Relaxed structures: GeSe

In GeSe, every Ge atom was replaced by Sn or Pb. Each began in the structure of GeSe, and the atoms and the lattice relaxed within its symmetry.

GeSe (P63mc), relaxed in rev-vdW-DF2 (VASP):
{"group": "P6_3mc", "cell": {"a": 3.789, "c": 15.47}, "sites": [["Ge", "2a", 0, 0, 0.4993], ["Ge", "2b", "1/3", "2/3", 0.1287], ["Se", "2b", "1/3", "2/3", 0.4114], ["Se", "2b", "1/3", "2/3", 0.7169]]}

GeSe (P63mc), relaxed in LDA (Quantum ESPRESSO):
{"group": "P6_3mc", "cell": {"a": 3.719, "c": 14.796}, "sites": [["Ge", "2a", 0, 0, 0.001], ["Ge", "2b", "1/3", "2/3", 0.1271], ["Se", "2b", "1/3", "2/3", 0.4104], ["Se", "2b", "1/3", "2/3", 0.7179]]}

GeSe (P63mc), relaxed in BEEF-vdW (VASP) (doubtful: it relaxed to a cell whose proportions differ from the given one's by over 8%):
{"group": "P6_3mc", "cell": {"a": 3.837, "c": 17.151}, "sites": [["Ge", "2a", 0, 0, 0.4993], ["Ge", "2b", "1/3", "2/3", 0.1288], ["Se", "2b", "1/3", "2/3", 0.4201], ["Se", "2b", "1/3", "2/3", 0.7081]]}

SnSe (P63mc), relaxed in rev-vdW-DF2 (VASP):
{"group": "P6_3mc", "cell": {"a": 4.075, "c": 16.195}, "sites": [["Se", "2b", "1/3", "2/3", 0.4014], ["Se", "2b", "1/3", "2/3", 0.7269], ["Sn", "2a", 0, 0, 0.4905], ["Sn", "2b", "1/3", "2/3", 0.1375]]}

SnSe (P63mc), relaxed in LDA (Quantum ESPRESSO):
{"group": "P6_3mc", "cell": {"a": 4.004, "c": 15.421}, "sites": [["Se", "2b", "1/3", "2/3", 0.3995], ["Se", "2b", "1/3", "2/3", 0.7287], ["Sn", "2a", 0, 0, 0.4917], ["Sn", "2b", "1/3", "2/3", 0.1364]]}

SnSe (P63mc), relaxed in BEEF-vdW (VASP) (doubtful: it relaxed to a cell whose proportions differ from the given one's by over 8%):
{"group": "P6_3mc", "cell": {"a": 4.124, "c": 17.976}, "sites": [["Se", "2b", "1/3", "2/3", 0.4115], ["Se", "2b", "1/3", "2/3", 0.7167], ["Sn", "2a", 0, 0, 0.4919], ["Sn", "2b", "1/3", "2/3", 0.1363]]}

PbSe (P63mc), relaxed in rev-vdW-DF2 (VASP):
{"group": "P6_3mc", "cell": {"a": 4.157, "c": 17.085}, "sites": [["Pb", "2a", 0, 0, 0.4814], ["Pb", "2b", "1/3", "2/3", 0.1467], ["Se", "2b", "1/3", "2/3", 0.3937], ["Se", "2b", "1/3", "2/3", 0.7345]]}

PbSe (P63mc), relaxed in LDA (Quantum ESPRESSO):
{"group": "P6_3mc", "cell": {"a": 4.086, "c": 16.198}, "sites": [["Pb", "2a", 0, 0, 0.4826], ["Pb", "2b", "1/3", "2/3", 0.1455], ["Se", "2b", "1/3", "2/3", 0.3917], ["Se", "2b", "1/3", "2/3", 0.7365]]}

PbSe (P63mc), relaxed in BEEF-vdW (VASP) (doubtful: it relaxed to a cell whose proportions differ from the given one's by over 8%):
{"group": "P6_3mc", "cell": {"a": 4.216, "c": 19.02}, "sites": [["Pb", "2a", 0, 0, 0.4824], ["Pb", "2b", "1/3", "2/3", 0.1457], ["Se", "2b", "1/3", "2/3", 0.4038], ["Se", "2b", "1/3", "2/3", 0.7244]]}
